Relaxed structures: Ta3Au

Biaxial strain was applied to Ta3Au in the (001) plane. Positive strain is tensile. The atoms and the rest of the lattice relaxed, so that the only stress is the imposed one.

Ta3Au (Pm-3n), relaxed in TM (VASP):
{"group": "Pm-3n", "cell": {"a": 5.194}, "sites": [["Au", "2a", 0, 0, 0], ["Ta", "6c", 0, 0.5, 0.25]]}

Ta3Au (Pm-3n), relaxed in optB88-vdW (CP2K):
{"group": "Pm-3n", "cell": {"a": 5.229}, "sites": [["Au", "2a", 0, 0, 0], ["Ta", "6c", 0, 0.5, 0.25]]}

Ta3Au (Pm-3n), -1% biaxial strain in the (001) plane, relaxed in r2SCAN (our DFT code):
{"group": "P4_2/mmc", "cell": {"a": 5.158, "c": 5.241}, "sites": [["Au", "2c", 0, 0.5, 0], ["Ta", "2e", 0, 0, 0.25], ["Ta", "4k", 0.2491, 0.5, 0.5]]}

Ta3Au (Pm-3n), -1% biaxial strain in the (001) plane, relaxed in PBEsol (our DFT code):
{"group": "P4_2/mmc", "cell": {"a": 5.126, "c": 5.209}, "sites": [["Au", "2c", 0, 0.5, 0], ["Ta", "2e", 0, 0, 0.25], ["Ta", "4k", 0.2491, 0.5, 0.5]]}

Ta3Au (Pm-3n), -1% biaxial strain in the (001) plane, relaxed in TM (VASP):
{"group": "P4_2/mmc", "cell": {"a": 5.142, "c": 5.224}, "sites": [["Au", "2c", 0, 0.5, 0], ["Ta", "2e", 0, 0, 0.25], ["Ta", "4k", 0.2492, 0.5, 0.5]]}

Ta3Au (Pm-3n), -1% biaxial strain in the (001) plane, relaxed in r2SCAN+SOC (our DFT code):
{"group": "P4_2/mmc", "cell": {"a": 5.153, "c": 5.234}, "sites": [["Au", "2c", 0, 0.5, 0], ["Ta", "2e", 0, 0, 0.25], ["Ta", "4k", 0.2494, 0.5, 0.5]]}

Ta3Au (Pm-3n), -1% biaxial strain in the (001) plane, relaxed in HSE06 (our DFT code):
{"group": "P4_2/mmc", "cell": {"a": 5.162, "c": 5.243}, "sites": [["Au", "2c", 0, 0.5, 0], ["Ta", "2e", 0, 0, 0.25], ["Ta", "4k", 0.2486, 0.5, 0.5]]}

Ta3Au (Pm-3n), -0.5% biaxial strain in the (001) plane, relaxed in r2SCAN (our DFT code):
{"group": "P4_2/mmc", "cell": {"a": 5.184, "c": 5.225}, "sites": [["Au", "2c", 0, 0.5, 0], ["Ta", "2e", 0, 0, 0.25], ["Ta", "4k", 0.2496, 0.5, 0.5]]}

Ta3Au (Pm-3n), -0.5% biaxial strain in the (001) plane, relaxed in PBEsol (our DFT code):
{"group": "P4_2/mmc", "cell": {"a": 5.152, "c": 5.193}, "sites": [["Au", "2c", 0, 0.5, 0], ["Ta", "2e", 0, 0, 0.25], ["Ta", "4k", 0.2496, 0.5, 0.5]]}

Ta3Au (Pm-3n), -0.5% biaxial strain in the (001) plane, relaxed in TM (VASP):
{"group": "P4_2/mmc", "cell": {"a": 5.168, "c": 5.209}, "sites": [["Au", "2c", 0, 0.5, 0], ["Ta", "2e", 0, 0, 0.25], ["Ta", "4k", 0.2496, 0.5, 0.5]]}

Ta3Au (Pm-3n), -0.5% biaxial strain in the (001) plane, relaxed in r2SCAN+SOC (our DFT code):
{"group": "P4_2/mmc", "cell": {"a": 5.179, "c": 5.219}, "sites": [["Au", "2c", 0, 0.5, 0], ["Ta", "2e", 0, 0, 0.25], ["Ta", "4k", 0.2497, 0.5, 0.5]]}

Ta3Au (Pm-3n), -0.5% biaxial strain in the (001) plane, relaxed in HSE06 (our DFT code):
{"group": "P4_2/mmc", "cell": {"a": 5.188, "c": 5.228}, "sites": [["Au", "2c", 0, 0.5, 0], ["Ta", "2e", 0, 0, 0.25], ["Ta", "4k", 0.2493, 0.5, 0.5]]}

Ta3Au (Pm-3n), +0.5% biaxial strain in the (001) plane, relaxed in r2SCAN (our DFT code):
{"group": "P4_2/mmc", "cell": {"a": 5.236, "c": 5.195}, "sites": [["Au", "2c", 0, 0.5, 0], ["Ta", "2e", 0, 0, 0.25], ["Ta", "4k", 0.2504, 0.5, 0.5]]}

Ta3Au (Pm-3n), +0.5% biaxial strain in the (001) plane, relaxed in PBEsol (our DFT code):
{"group": "P4_2/mmc", "cell": {"a": 5.204, "c": 5.163}, "sites": [["Au", "2c", 0, 0.5, 0], ["Ta", "2e", 0, 0, 0.25], ["Ta", "4k", 0.2504, 0.5, 0.5]]}

Ta3Au (Pm-3n), +0.5% biaxial strain in the (001) plane, relaxed in TM (VASP):
{"group": "P4_2/mmc", "cell": {"a": 5.22, "c": 5.18}, "sites": [["Au", "2c", 0, 0.5, 0], ["Ta", "2e", 0, 0, 0.25], ["Ta", "4k", 0.2504, 0.5, 0.5]]}

Ta3Au (Pm-3n), +0.5% biaxial strain in the (001) plane, relaxed in r2SCAN+SOC (our DFT code):
{"group": "P4_2/mmc", "cell": {"a": 5.231, "c": 5.191}, "sites": [["Au", "2c", 0, 0.5, 0], ["Ta", "2e", 0, 0, 0.25], ["Ta", "4k", 0.2503, 0.5, 0.5]]}

Ta3Au (Pm-3n), +0.5% biaxial strain in the (001) plane, relaxed in HSE06 (our DFT code):
{"group": "P4_2/mmc", "cell": {"a": 5.24, "c": 5.2}, "sites": [["Au", "2c", 0, 0.5, 0], ["Ta", "2e", 0, 0, 0.25], ["Ta", "4k", 0.2506, 0.5, 0.5]]}

Ta3Au (Pm-3n), +1% biaxial strain in the (001) plane, relaxed in r2SCAN (our DFT code):
{"group": "P4_2/mmc", "cell": {"a": 5.262, "c": 5.181}, "sites": [["Au", "2c", 0, 0.5, 0], ["Ta", "2e", 0, 0, 0.25], ["Ta", "4k", 0.2509, 0.5, 0.5]]}

Ta3Au (Pm-3n), +1% biaxial strain in the (001) plane, relaxed in PBEsol (our DFT code):
{"group": "P4_2/mmc", "cell": {"a": 5.23, "c": 5.148}, "sites": [["Au", "2c", 0, 0.5, 0], ["Ta", "2e", 0, 0, 0.25], ["Ta", "4k", 0.2509, 0.5, 0.5]]}

Ta3Au (Pm-3n), +1% biaxial strain in the (001) plane, relaxed in LDA (Quantum ESPRESSO):
{"group": "P4_2/mmc", "cell": {"a": 5.186, "c": 5.105}, "sites": [["Au", "2c", 0, 0.5, 0], ["Ta", "2e", 0, 0, 0.25], ["Ta", "4k", 0.2509, 0.5, 0.5]]}

Ta3Au (Pm-3n), +1% biaxial strain in the (001) plane, relaxed in TM (VASP):
{"group": "P4_2/mmc", "cell": {"a": 5.246, "c": 5.165}, "sites": [["Au", "2c", 0, 0.5, 0], ["Ta", "2e", 0, 0, 0.25], ["Ta", "4k", 0.2508, 0.5, 0.5]]}

Ta3Au (Pm-3n), +1% biaxial strain in the (001) plane, relaxed in r2SCAN+SOC (our DFT code):
{"group": "P4_2/mmc", "cell": {"a": 5.257, "c": 5.177}, "sites": [["Au", "2c", 0, 0.5, 0], ["Ta", "2e", 0, 0, 0.25], ["Ta", "4k", 0.2506, 0.5, 0.5]]}

Ta3Au (Pm-3n), +1% biaxial strain in the (001) plane, relaxed in HSE06 (our DFT code):
{"group": "P4_2/mmc", "cell": {"a": 5.266, "c": 5.186}, "sites": [["Au", "2c", 0, 0.5, 0], ["Ta", "2e", 0, 0, 0.25], ["Ta", "4k", 0.2511, 0.5, 0.5]]}

Ta3Au (Pm-3n), +1% biaxial strain in the (001) plane, relaxed in HSE12 (our DFT code):
{"group": "P4_2/mmc", "cell": {"a": 5.266, "c": 5.191}, "sites": [["Au", "2c", 0, 0.5, 0], ["Ta", "2e", 0, 0, 0.25], ["Ta", "4k", 0.2504, 0.5, 0.5]]}

Ta3Au (Pm-3n), +1% biaxial strain in the (001) plane, relaxed in optB88-vdW (CP2K):
{"group": "P4_2/mmc", "cell": {"a": 5.281, "c": 5.2}, "sites": [["Au", "2c", 0, 0.5, 0], ["Ta", "2e", 0, 0, 0.25], ["Ta", "4k", 0.2508, 0.5, 0.5]]}

Ta3Au (Pm-3n), +1% biaxial strain in the (001) plane, other dimensions held, relaxed in r2SCAN (our DFT code):
{"group": "P4_2/mmc", "cell": {"a": 5.262, "c": 5.21}, "sites": [["Au", "2c", 0, 0.5, 0], ["Ta", "2e", 0, 0, 0.25], ["Ta", "4k", 0.2505, 0.5, 0.5]]}

Ta3Au (Pm-3n), +1% biaxial strain in the (001) plane, other dimensions held, relaxed in PBEsol (our DFT code):
{"group": "P4_2/mmc", "cell": {"a": 5.23, "c": 5.178}, "sites": [["Au", "2c", 0, 0.5, 0], ["Ta", "2e", 0, 0, 0.25], ["Ta", "4k", 0.2506, 0.5, 0.5]]}

Ta3Au (Pm-3n), +1% biaxial strain in the (001) plane, other dimensions held, relaxed in TM (VASP):
{"group": "P4_2/mmc", "cell": {"a": 5.246, "c": 5.194}, "sites": [["Au", "2c", 0, 0.5, 0], ["Ta", "2e", 0, 0, 0.25], ["Ta", "4k", 0.2505, 0.5, 0.5]]}

Ta3Au (Pm-3n), +1% biaxial strain in the (001) plane, other dimensions held, relaxed in r2SCAN+SOC (our DFT code):
{"group": "P4_2/mmc", "cell": {"a": 5.257, "c": 5.205}, "sites": [["Au", "2c", 0, 0.5, 0], ["Ta", "2e", 0, 0, 0.25], ["Ta", "4k", 0.2504, 0.5, 0.5]]}

Ta3Au (Pm-3n), +1% biaxial strain in the (001) plane, other dimensions held, relaxed in HSE06 (our DFT code):
{"group": "P4_2/mmc", "cell": {"a": 5.266, "c": 5.214}, "sites": [["Au", "2c", 0, 0.5, 0], ["Ta", "2e", 0, 0, 0.25], ["Ta", "4k", 0.2507, 0.5, 0.5]]}
